Computed properties of Na4NiPdCr2F14 (C2/m)

Na4NiPdCr2F14 was built from Na2NiCrF7 (Imma) by replacing 50% of the Ni by Pd in an ordered pattern.

We optimised the atoms and lattice with plane-wave PBEsol in VASP, keeping the symmetry. We then ran the hybrid HSE06 (Quantum ESPRESSO) on the result. For comparison we relaxed it with the machine-learned potential PET-OMat-S.

Computing times, on virtual CPUs of a shared Intel Xeon server
Method | k-points | One run
PBEsol (VASP) | 4×4×4 | not given
r2SCAN (Quantum ESPRESSO) | 4×4×4 | 43 min on 16 CPUs
HSE06 (Quantum ESPRESSO) | 2×2×2 | 38 min on 16 CPUs
PET-OMat-S | n/a | under 1 s on 1 CPU
One run is the wall time to compute the 22-atom cell from scratch, at fixed geometry with those k-points, plus any analysis of its bands, orbitals and charges, which differs between methods.

The spins were started parallel, and another order may lie lower. A review of the runs doubts the spin moment per atom, as a missing or small moment may come from starting with too little spin, or none. A review of the runs doubts the spin moment per atom and band gap from HSE06 (Quantum ESPRESSO), as the run may have ended in a false, metastable or unconverged electronic or spin state.

{"space_group": "C2/m (No. 12)", "abc_angstrom": [10.379, 10.322, 7.242], "angles": [90, 133.84, 90], "sites": [["F", "8j", 0.022, 0.3352, 0.2868], ["F", "4i", 0.8736, 0, 0.1111], ["F", "8j", 0.1788, 0.1308, 0.244], ["F", "8j", 0.2887, 0.3611, 0.3335], ["Na", "4e", 0.25, 0.25, 0], ["Na", "2b", 0, 0.5, 0], ["Na", "2d", 0, 0.5, 0.5], ["Cr", "4f", 0.25, 0.25, 0.5], ["Pd", "2c", 0, 0, 0.5], ["Ni", "2a", 0, 0, 0]]}

Na has 8 F at 2.22 to 2.79 Å; Cr has 6 F at 1.90 to 1.92 Å; Ni has 6 F at 1.96 Å.

At 0 K, PET-OMat-S finds it unstable against strain.

Property | PBEsol | HSE06 | PET-OMat-S
Band gap (eV) | 0.76 | 3.30 | n/a
Formation energy (eV/atom) | −2.359 | n/a | n/a
Spin moment per atom (μB) | 0.27 | 0.36 | n/a
Volume per atom (Å³) | 12.72 | n/a | 13.49

In PBEsol the valence edge is mainly Ni d and Pd d; the conduction edge is mainly Pd d and Cr d.